Relaxed structures: WTi3Si3Ge

One point defect at a time was put into WTi3Si3Ge: Si vacancy (next to 4 Ge, 2 Si, 4 Ti and 2 W); Ti vacancy (next to 2 Ge, 4 Si and 6 Ti); Ge-on-W antisite. The perfect cell has 32 atoms. Its lattice was held, and the atoms relaxed.

WTi3Si3Ge (Pm), relaxed in PBE:
{"group": "Pm", "cell": {"a": 4.93, "b": 3.018, "c": 8.197, "beta": 90.15}, "sites": [["Ge", "1a", 0.3776, 0, 0.7491], ["Si", "1a", 0.3631, 0, 0.2501], ["Si", "1b", 0.8699, 0.5, 0.7571], ["Si", "1b", 0.8792, 0.5, 0.244], ["Ti", "1a", 0.022, 0, 0.4999], ["Ti", "1b", 0.5252, 0.5, 0.0049], ["Ti", "1b", 0.5327, 0.5, 0.4942], ["W", "1a", 0.0242, 0, 0.0007]]}

A neutral Si vacancy (next to 4 Ge, 2 Si, 4 Ti and 2 W) in WTi3Si3Ge (Pm), 32-atom cell, relaxed in r2SCAN:
31
Lattice="-4.893 6.036 0.0078 -4.893 -6.036 0.0078 4.8827 0 8.1378" pbc="T T T"
W -4.796 -3.02 0.04
W -9.689 0.002 0.048
Ti -7.248 1.509 0.195
Ti -2.271 1.509 0.201
Si -3.196 -2.81 2.024
Si -5.6 -1.477 1.976
Si -0.707 -1.541 1.968
Si -8.089 -0.208 2.032
Si -3.161 -0.121 2.035
Si -5.304 1.509 1.996
Si -3.161 3.139 2.035
Si -0.37 1.509 2.063
Ti -2.406 -4.527 3.777
Ti -2.38 1.509 3.936
Ti -4.795 -3.003 4.139
Ti -2.352 -1.494 4.126
Ti -4.854 -0.035 4.101
Ti 0.098 -0.015 4.131
Ti -4.854 3.053 4.101
Ti -2.352 4.512 4.126
Ge -2.688 -3.227 6.083
Ge -3.198 0.142 6.121
Ge 2.205 0.209 6.075
Ge -3.198 2.876 6.121
Si -0.512 -1.53 6.173
Si -0.735 1.509 6.176
Si -0.512 4.548 6.173
Ti -2.361 -1.517 8.067
Ti 2.532 -1.501 8.06
W 0.097 0.012 8.099
W 0.097 3.006 8.099

A neutral Si vacancy (next to 4 Ge, 2 Si, 4 Ti and 2 W) in WTi3Si3Ge (Pm), 32-atom cell, relaxed in PBE:
31
Lattice="-4.9304 6.0363 0.0074 -4.9304 -6.0363 0.0074 4.9207 0 8.1899" pbc="T T T"
W -4.807 -3.029 0.049
W -9.737 0.011 0.057
Ti -7.279 1.509 0.115
Ti -2.265 1.509 0.093
Si -3.173 -2.906 2.045
Si -5.592 -1.475 2.001
Si -0.662 -1.543 1.994
Si -3.157 -0.04 2.046
Si -5.45 1.509 2.008
Si -3.157 3.058 2.046
Si -8.104 -0.112 2.053
Si -0.536 1.509 2.066
Ti -2.374 -4.527 3.909
Ti -2.364 1.509 4.032
Ti -4.825 -2.992 4.128
Ti -2.344 -1.491 4.103
Ti -4.869 -0.018 4.128
Ti 0.105 -0.027 4.121
Ti -4.869 3.036 4.128
Ti -2.344 4.51 4.103
Ge -2.866 -3.151 6.124
Ge 2.064 0.133 6.116
Si -0.571 -1.537 6.216
Ge -3.209 0.082 6.16
Si -0.692 1.509 6.195
Ge -3.209 2.936 6.16
Si -0.571 4.555 6.216
Ti -2.355 -1.52 8.174
Ti 2.576 -1.498 8.167
W 0.116 0.008 8.165
W 0.116 3.01 8.165

A neutral Ti vacancy (next to 2 Ge, 4 Si and 6 Ti) in WTi3Si3Ge (Pm), 32-atom cell, relaxed in r2SCAN:
31
Lattice="-4.893 6.036 0.0078 -4.893 -6.036 0.0078 4.8827 0 8.1378" pbc="T T T"
W -4.778 -3.005 0.023
W -9.671 -0.013 0.031
Ti -2.322 1.509 0.021
Ti -7.244 -1.509 0.126
Ti -2.351 -1.509 0.118
Si -5.41 -1.469 2.014
Si -0.517 -1.549 2.006
Si -3.142 0.075 2.048
Si -5.557 1.509 1.978
Si -0.58 1.509 1.999
Si -3.142 2.943 2.048
Si -3.092 -3.21 2.09
Si -7.985 0.192 2.098
Ti -2.372 -1.499 3.954
Ti -2.372 4.517 3.954
Ti -4.757 -2.999 4.091
Ti 0.136 -0.019 4.083
Ti -4.833 0.057 4.102
Ti -2.312 1.509 4.08
Ti -4.833 2.961 4.102
Ge -2.97 -3.088 6.043
Ge 1.923 0.07 6.035
Ge -3.038 -0.084 6.107
Si -0.597 1.509 6.147
Ge -3.038 3.102 6.107
Si -0.587 -4.527 6.202
Si -0.706 -1.511 6.161
Si -0.706 4.529 6.161
W 0.11 0.004 8.122
Ti -2.352 1.509 8.128
W 0.11 3.014 8.122

A neutral Ti vacancy (next to 2 Ge, 4 Si and 6 Ti) in WTi3Si3Ge (Pm), 32-atom cell, relaxed in PBE:
31
Lattice="-4.9304 6.0363 0.0074 -4.9304 -6.0363 0.0074 4.9207 0 8.1899" pbc="T T T"
W -4.809 -3.003 0.033
W -9.739 -0.015 0.041
Ti -7.274 1.509 0.011
Ti -2.329 1.509 0.032
Ti -7.301 -1.51 0.081
Ti -2.371 -1.508 0.073
Si -5.536 -1.479 2.029
Si -0.606 -1.54 2.022
Si -5.593 1.509 2.007
Si -0.587 1.509 2.015
Si -3.087 -3.178 2.106
Si -3.146 0.034 2.059
Si -8.017 0.16 2.113
Si -3.146 2.984 2.059
Ti -2.378 -1.499 4.022
Ti -2.378 4.517 4.022
Ti -4.789 -3 4.098
Ti 0.142 -0.018 4.09
Ti -4.862 0.051 4.112
Ti -2.317 1.509 4.081
Ti -4.862 2.967 4.112
Ge -3.014 -3.106 6.081
Ge -3.069 -0.047 6.144
Ge 1.916 0.088 6.073
Ge -3.069 3.066 6.144
Si -0.597 -4.527 6.237
Si -0.687 -1.513 6.196
Si -0.61 1.509 6.183
Si -0.687 4.531 6.196
W 0.114 0.002 8.189
W 0.114 3.017 8.189

A neutral Ge-on-W antisite in WTi3Si3Ge (Pm), 32-atom cell, relaxed in r2SCAN:
32
Lattice="-4.893 6.036 0.0078 -4.893 -6.036 0.0078 4.8827 0 8.1378" pbc="T T T"
Ti -2.29 -1.508 0.027
Ti -7.239 -1.448 0.03
Ti -7.239 1.448 0.03
Ti -2.29 1.508 0.027
Ge 0.073 0 0.583
Si -3.285 -3.133 2.019
Si -5.342 -1.547 1.953
Si -3.052 0 2.02
Si -5.342 1.547 1.953
Si -3.285 3.133 2.019
Si -0.803 -1.911 2.094
Si -7.622 0 2.123
Si -0.803 1.911 2.094
Ti 0.109 0 3.899
Ti -2.279 -4.467 3.998
Ti -2.353 -1.508 4.012
Ti -2.353 1.508 4.012
Ti -2.279 4.467 3.998
Ti -4.8 0 4.051
Ti -4.777 -2.977 4.159
Ti -4.777 2.977 4.159
Ge 1.834 0 6.05
Si -0.671 -4.663 6.11
Ge -2.976 -2.988 6.112
Si -0.634 -1.452 6.135
Ge -3.051 0 6.053
Si -0.634 1.452 6.135
Ge -2.976 2.988 6.112
Si -0.671 4.663 6.11
W 0.09 -3.13 8.05
W 0.129 0 8.131
W 0.09 3.13 8.05

A neutral Ge-on-W antisite in WTi3Si3Ge (Pm), 32-atom cell, relaxed in PBE:
32
Lattice="-4.9304 6.0363 0.0074 -4.9304 -6.0363 0.0074 4.9207 0 8.1899" pbc="T T T"
Ti -2.285 -1.509 0.034
Ti -7.302 -1.447 0.039
W -4.797 0 0.008
Ti -7.302 1.447 0.039
Ti -2.285 1.509 0.034
Ge 0.094 0 0.315
Si -3.245 -3.087 2.034
Si -5.464 -1.552 1.972
Si -3.085 0 2.036
Si -5.464 1.552 1.972
Si -3.245 3.087 2.034
Si -0.725 -1.751 2.109
Si -7.843 0 2.147
Si -0.725 1.751 2.109
Ti -2.307 -4.482 4.04
Ti -2.344 -1.521 4.044
Ti 0.11 0 4.027
Ti -2.344 1.521 4.044
Ti -2.307 4.482 4.04
Ti -4.81 -2.989 4.149
Ti -4.825 0 4.074
Ti -4.81 2.989 4.149
Si -0.678 -4.592 6.124
Ge -3.052 0 6.077
Ge 1.859 0 6.119
Si -0.678 4.592 6.124
Ge -3.051 -2.985 6.154
Si -0.637 -1.499 6.201
Si -0.637 1.499 6.201
Ge -3.051 2.985 6.154
W 0.104 -3.13 8.145
W 0.104 3.13 8.145
